Relaxed structures: TiIrSi2

A uniaxial stress strained TiIrSi2 along [001]. Positive strain is tensile. Indices refer to the conventional cell of the ordered crystal (P21/m). The atoms and the rest of the lattice relaxed, so that the only stress is the imposed one.

TiIrSi2 (P21/m), +0.75% uniaxial strain along [001], relaxed in PBEsol (VASP):
{"group": "P2_1/m", "cell": {"a": 4.636, "b": 3.979, "c": 6.151, "beta": 99.6}, "sites": [["Ir", "2e", 0.196, 0.25, 0.7945], ["Si", "2e", 0.1645, 0.75, 0.5471], ["Si", "2e", 0.2618, 0.75, 0.0222], ["Ti", "2e", 0.3159, 0.25, 0.3032]]}

TiIrSi2 (P21/m), +1.5% uniaxial strain along [001], relaxed in PBEsol (VASP):
{"group": "P2_1/m", "cell": {"a": 4.628, "b": 3.967, "c": 6.197, "beta": 99.73}, "sites": [["Ir", "2e", 0.1956, 0.25, 0.795], ["Si", "2e", 0.1642, 0.75, 0.5464], ["Si", "2e", 0.2619, 0.75, 0.0223], ["Ti", "2e", 0.3153, 0.25, 0.3027]]}

TiIrSi2 (P21/m), +2.25% uniaxial strain along [001], relaxed in PBEsol (VASP):
{"group": "P2_1/m", "cell": {"a": 4.621, "b": 3.954, "c": 6.243, "beta": 99.85}, "sites": [["Ir", "2e", 0.195, 0.25, 0.7955], ["Si", "2e", 0.1638, 0.75, 0.5457], ["Si", "2e", 0.262, 0.75, 0.0224], ["Ti", "2e", 0.3147, 0.25, 0.3023]]}

TiIrSi2 (P21/m), +2.25% uniaxial strain along [001], other dimensions held, relaxed in PBEsol (VASP):
{"group": "P2_1/m", "cell": {"a": 4.646, "b": 3.992, "c": 6.243, "beta": 99.7}, "sites": [["Ir", "2e", 0.1944, 0.25, 0.7959], ["Si", "2e", 0.163, 0.75, 0.5467], ["Si", "2e", 0.2622, 0.75, 0.0219], ["Ti", "2e", 0.3153, 0.25, 0.3026]]}
